Relaxed structures: SrCa2Te3

In SrCa2Te3, every Ca atom was replaced by Mg, Zn or Pb. Each began in the structure of SrCa2Te3, and the atoms and the lattice relaxed within its symmetry.

SrCa2Te3 (P-3m1), relaxed in PBEsol (VASP):
{"group": "P-3m1", "cell": {"a": 4.528, "c": 11.098}, "sites": [["Ca", "2d", "1/3", "2/3", 0.3385], ["Sr", "1a", 0, 0, 0], ["Te", "1b", 0, 0, 0.5], ["Te", "2d", "1/3", "2/3", 0.8219]]}

SrCa2Te3 (P-3m1), relaxed in WC (GPAW):
{"group": "P-3m1", "cell": {"a": 4.53, "c": 11.102}, "sites": [["Ca", "2d", "1/3", "2/3", 0.3385], ["Sr", "1a", 0, 0, 0], ["Te", "1b", 0, 0, 0.5], ["Te", "2d", "1/3", "2/3", 0.8219]]}

SrCa2Te3 (P-3m1), relaxed in SCAN (VASP):
{"group": "P-3m1", "cell": {"a": 4.584, "c": 11.239}, "sites": [["Ca", "2d", "1/3", "2/3", 0.3376], ["Sr", "1a", 0, 0, 0], ["Te", "1b", 0, 0, 0.5], ["Te", "2d", "1/3", "2/3", 0.8224]]}

SrMg2Te3 (P-3m1), relaxed in PBEsol (VASP):
{"group": "P-3m1", "cell": {"a": 4.333, "c": 10.698}, "sites": [["Mg", "2d", "1/3", "2/3", 0.3432], ["Sr", "1a", 0, 0, 0], ["Te", "1b", 0, 0, 0.5], ["Te", "2d", "1/3", "2/3", 0.8055]]}

SrMg2Te3 (P-3m1), relaxed in WC (GPAW):
{"group": "P-3m1", "cell": {"a": 4.336, "c": 10.705}, "sites": [["Mg", "2d", "1/3", "2/3", 0.3432], ["Sr", "1a", 0, 0, 0], ["Te", "1b", 0, 0, 0.5], ["Te", "2d", "1/3", "2/3", 0.8056]]}

SrZn2Te3 (P-3m1), unstable to distortion according to a learned potential, relaxed in PBEsol (VASP):
{"group": "P-3m1", "cell": {"a": 4.196, "c": 10.558}, "sites": [["Sr", "1a", 0, 0, 0], ["Te", "1b", 0, 0, 0.5], ["Te", "2d", "1/3", "2/3", 0.7948], ["Zn", "2d", "1/3", "2/3", 0.3458]]}

SrZn2Te3 (P-3m1), unstable to distortion according to a learned potential, relaxed in WC (GPAW):
{"group": "P-3m1", "cell": {"a": 4.193, "c": 10.56}, "sites": [["Sr", "1a", 0, 0, 0], ["Te", "1b", 0, 0, 0.5], ["Te", "2d", "1/3", "2/3", 0.7945], ["Zn", "2d", "1/3", "2/3", 0.3458]]}

SrPb2Te3 (P-3m1), relaxed in r2SCAN (VASP):
{"group": "P-3m1", "cell": {"a": 4.668, "c": 11.456}, "sites": [["Pb", "2d", "1/3", "2/3", 0.3368], ["Sr", "1a", 0, 0, 0], ["Te", "1b", 0, 0, 0.5], ["Te", "2d", "1/3", "2/3", 0.8281]]}

SrPb2Te3 (P-3m1), relaxed in WC (GPAW):
{"group": "P-3m1", "cell": {"a": 4.596, "c": 11.299}, "sites": [["Pb", "2d", "1/3", "2/3", 0.3372], ["Sr", "1a", 0, 0, 0], ["Te", "1b", 0, 0, 0.5], ["Te", "2d", "1/3", "2/3", 0.8272]]}

SrPb2Te3 (P-3m1), relaxed in SCAN (VASP):
{"group": "P-3m1", "cell": {"a": 4.652, "c": 11.416}, "sites": [["Pb", "2d", "1/3", "2/3", 0.3375], ["Sr", "1a", 0, 0, 0], ["Te", "1b", 0, 0, 0.5], ["Te", "2d", "1/3", "2/3", 0.8271]]}

SrPb2Te3 (P-3m1), held on the lattice of SrCa2Te3, relaxed in r2SCAN (VASP):
{"group": "P-3m1", "cell": {"a": 4.593, "c": 11.258}, "sites": [["Pb", "2d", "1/3", "2/3", 0.3367], ["Sr", "1a", 0, 0, 0], ["Te", "1b", 0, 0, 0.5], ["Te", "2d", "1/3", "2/3", 0.8284]]}

SrPb2Te3 (P-3m1), held on the lattice of SrCa2Te3, relaxed in PBEsol (VASP):
{"group": "P-3m1", "cell": {"a": 4.529, "c": 11.095}, "sites": [["Pb", "2d", "1/3", "2/3", 0.3367], ["Sr", "1a", 0, 0, 0], ["Te", "1b", 0, 0, 0.5], ["Te", "2d", "1/3", "2/3", 0.8282]]}

SrPb2Te3 (P-3m1), held on the lattice of SrCa2Te3, relaxed in WC (GPAW):
{"group": "P-3m1", "cell": {"a": 4.531, "c": 11.099}, "sites": [["Pb", "2d", "1/3", "2/3", 0.3369], ["Sr", "1a", 0, 0, 0], ["Te", "1b", 0, 0, 0.5], ["Te", "2d", "1/3", "2/3", 0.8278]]}
